Relaxed structures: Al2AsP

The As and P atoms of Al2AsP were arranged in different patterns on the sites that they share. All patterns used one cell of 12 atoms with 6 of these sites, and the atoms and the lattice relaxed.

Al2AsP (P3m1), P3m1 order with 17% unlike pairs, relaxed in LDA (VASP):
{"group": "P3m1", "cell": {"a": 3.92, "c": 19.198}, "sites": [["Al", "1a", 0, 0, 0.331], ["Al", "1a", 0, 0, 0.8357], ["Al", "1b", "1/3", "2/3", 0.0072], ["Al", "1b", "1/3", "2/3", 0.4929], ["Al", "1c", "2/3", "1/3", 0.169], ["Al", "1c", "2/3", "1/3", 0.6643], ["As", "1a", 0, 0, 0.9627], ["As", "1b", "1/3", "2/3", 0.62], ["As", "1c", "2/3", "1/3", 0.7914], ["P", "1a", 0, 0, 0.4539], ["P", "1b", "1/3", "2/3", 0.13], ["P", "1c", "2/3", "1/3", 0.2919]]}

Al2AsP (R3m), relaxed in LDA (VASP):
{"group": "R3m", "cell": {"a": 3.92, "c": 19.196}, "sites": [["Al", "3a", 0, 0, 0.0097], ["Al", "3a", 0, 0, 0.5047], ["As", "3a", 0, 0, 0.6319], ["P", "3a", 0, 0, 0.1325]]}

Al2AsP (P3m1), P3m1 order with 33% unlike pairs, relaxed in LDA (VASP):
{"group": "P3m1", "cell": {"a": 3.92, "c": 19.197}, "sites": [["Al", "1a", 0, 0, 0.3365], ["Al", "1a", 0, 0, 0.8413], ["Al", "1b", "1/3", "2/3", 0.0128], ["Al", "1b", "1/3", "2/3", 0.5081], ["Al", "1c", "2/3", "1/3", 0.1747], ["Al", "1c", "2/3", "1/3", 0.6698], ["As", "1a", 0, 0, 0.4636], ["As", "1a", 0, 0, 0.9683], ["As", "1c", "2/3", "1/3", 0.797], ["P", "1b", "1/3", "2/3", 0.1356], ["P", "1b", "1/3", "2/3", 0.6309], ["P", "1c", "2/3", "1/3", 0.2976]]}
